Crystal record: LiVPd2 (P4/mmm)

LiVPd2 was derived from MgVPd2 (P4/mmm) by replacing Mg by Li.

We optimised the atoms and lattice with plane-wave r2SCAN in our DFT code, keeping the symmetry. For comparison we relaxed it with the hybrid HSE06 (our DFT code).

Computing times, on virtual CPUs of a shared AMD EPYC server
Method | k-points | One run
r2SCAN (our DFT code) | 12×12×5 | 18 s on 1 CPU
r2SCAN (our DFT code, second run) | 12×12×5 | 28 s on 1 CPU
mBEEF (VASP) | 12×12×5 | not given
HISS (our DFT code) | 10×10×4 | 42 s on 2 CPUs
HSE06 (our DFT code) | 10×10×4 | 41 s on 2 CPUs
One run is the wall time to compute the 4-atom cell from scratch, at fixed geometry with those k-points, plus any analysis of its bands, orbitals and charges, which differs between methods.

The plasma energy is the unscreened one, from the bands' slopes on the Fermi surface, which was sampled on a fine grid of its own, and not on the k-mesh. It is not the plasmon's energy, which is shifted by transitions between bands. Among metals that have been measured, Drude fits to optical data mostly come within 10% of such values for simple and noble metals. They are up to about 40% lower for transition metals and their compounds, and lower still for strongly correlated ones. The mean over directions is a root mean square. The product ρλ of resistivity and mean free path follows from the Fermi surface alone, which was sampled on a fine grid of its own, and not on the k-mesh. It assumes one mean free path λ for all electrons, and gives neither ρ nor λ by itself. The smaller it is, the less resistivity a thin film's or wire's surfaces add. As a guide to real films it is rough: among metals that have been measured, fits to resistivity against thickness match it for some, and are larger for most, at times tenfold. The mean over directions is a harmonic one. HSE06 tends to make a metal's bands too wide and its moments too large, so a GGA is often nearer to measurement.

Property | r2SCAN | HSE06
Formation energy (eV/atom) | −0.289 | −0.341
Volume per atom (Å³) | 13.69 | 13.58
Drude plasma energy (mean over directions), in eV | 5.32 | n/a
Resistivity times mean free path, ρλ (mean over directions), in 10⁻¹⁶ Ω m² | 7.77 | n/a

It has no band gap in r2SCAN, and the states at the Fermi level are mainly V d. It has none in HISS or HSE06 either.

At 0 K, PBEsol in our DFT code finds an imaginary vibration in a supercell of 576 atoms, which may only come from too few k-points, though HSE06 finds no imaginary vibration at the zone centre.

Tetragonal, P4/mmm (No. 123), with a = 2.763 Å, c = 7.171 Å
Li 1a (0, 0, 0)
V 1b (0, 0, 1/2)
Pd 2h (1/2, 1/2, 0.250)